Relaxed structures: Ba7GaBi2O2

Films of Ba7GaBi2O2 were cut with (001) or (100) faces. Each has the bulk's composition, and bare surfaces. Indices refer to the conventional cell of the ordered crystal (I4/mmm). The in-plane lattice was held at the bulk's, and all atoms relaxed.

Ba7GaBi2O2 (I4/mmm), relaxed in PBEsol (Quantum ESPRESSO):
{"group": "I4/mmm", "cell": {"a": 5.313, "c": 28.872}, "sites": [["Ba", "2a", 0, 0, 0], ["Ba", "4e", 0, 0, 0.198], ["Ba", "8g", 0, 0.5, 0.0936], ["Bi", "4e", 0, 0, 0.321], ["Ga", "2b", 0, 0, 0.5], ["O", "4e", 0, 0, 0.0967]]}

The (001) surface of Ba7GaBi2O2 (I4/mmm), 14.4 Å film, relaxed in r2SCAN (VASP):
12
Lattice="5.3484 0 0 0 5.3484 0 0 0 24.4348" pbc="T T F"
Ba 2.674 2.674 6.536
Bi 0 0 6.958
O 2.674 2.674 9.249
Ba 2.674 0 9.467
Ba 0 2.674 9.467
Ga 0 0 12.217
Ba 2.674 2.674 12.217
Ba 2.674 0 14.967
Ba 0 2.674 14.967
O 2.674 2.674 15.186
Bi 0 0 17.477
Ba 2.674 2.674 17.899

The (001) surface of Ba7GaBi2O2 (I4/mmm), 14.4 Å film, relaxed in PBEsol (Quantum ESPRESSO):
12
Lattice="5.3135 0 0 0 5.3135 0 0 0 24.4348" pbc="T T F"
Ba 2.657 2.657 6.66
Bi 0 0 7.08
O 2.657 2.657 9.299
Ba 2.657 0 9.536
Ba 0 2.657 9.536
Ga 0 0 12.217
Ba 2.657 2.657 12.217
Ba 2.657 0 14.899
Ba 0 2.657 14.899
O 2.657 2.657 15.136
Bi 0 0 17.355
Ba 2.657 2.657 17.775

The (100) surface of Ba7GaBi2O2 (I4/mmm), 7.9 Å film, relaxed in r2SCAN (VASP):
36
Lattice="29.5193 0 0 0 5.3484 0 0 0 18.2873" pbc="T T F"
Ba 2.8 0 6.348
Ba 11.882 0 6.278
Ba 17.638 0 6.278
Ba 26.72 0 6.348
Ba 14.76 2.674 6.476
Bi 5.15 2.674 6.571
O 12.139 2.674 6.556
O 17.38 2.674 6.556
Bi 24.369 2.674 6.571
Ba 8.475 2.674 6.799
Ba 21.044 2.674 6.799
Ga 0 2.674 7.065
Ba 0 0 9.144
O 2.861 0 9.144
Ba 5.596 0 9.144
Bi 9.41 0 9.144
Ga 14.76 0 9.144
Bi 20.109 0 9.144
Ba 23.923 0 9.144
O 26.659 0 9.144
Ba 2.763 2.674 9.144
Ba 12.006 2.674 9.144
Ba 17.514 2.674 9.144
Ba 26.757 2.674 9.144
Ga 0 2.674 11.222
Ba 8.475 2.674 11.488
Ba 21.044 2.674 11.488
Bi 5.15 2.674 11.716
O 12.139 2.674 11.731
O 17.38 2.674 11.731
Bi 24.369 2.674 11.716
Ba 14.76 2.674 11.811
Ba 2.8 0 11.939
Ba 26.72 0 11.939
Ba 11.882 0 12.01
Ba 17.638 0 12.01

The (100) surface of Ba7GaBi2O2 (I4/mmm), 7.9 Å film, relaxed in PBEsol (Quantum ESPRESSO):
36
Lattice="28.8659 0 0 0 5.3135 0 0 0 18.2873" pbc="T T F"
Ba 11.637 0 6.284
Ba 17.229 0 6.284
Ba 2.791 0 6.439
Ba 26.075 0 6.439
Ba 14.433 2.657 6.445
Bi 5.139 2.657 6.62
O 11.773 2.657 6.55
O 17.093 2.657 6.55
Bi 23.727 2.657 6.62
Ba 8.507 2.657 6.835
Ba 20.359 2.657 6.835
Ga 0 2.657 7.155
Ba 0 0 9.144
O 2.853 0 9.144
Ba 5.611 0 9.144
Bi 9.325 0 9.144
Ga 14.433 0 9.144
Bi 19.541 0 9.144
Ba 23.255 0 9.144
O 26.013 0 9.144
Ba 2.767 2.657 9.144
Ba 11.862 2.657 9.144
Ba 17.004 2.657 9.144
Ba 26.099 2.657 9.144
Ga 0 2.657 11.132
Ba 8.507 2.657 11.452
Ba 20.359 2.657 11.452
Bi 5.139 2.657 11.668
O 11.773 2.657 11.737
O 17.093 2.657 11.737
Bi 23.727 2.657 11.668
Ba 2.791 0 11.848
Ba 26.075 0 11.848
Ba 14.433 2.657 11.843
Ba 11.637 0 12.004
Ba 17.229 0 12.004
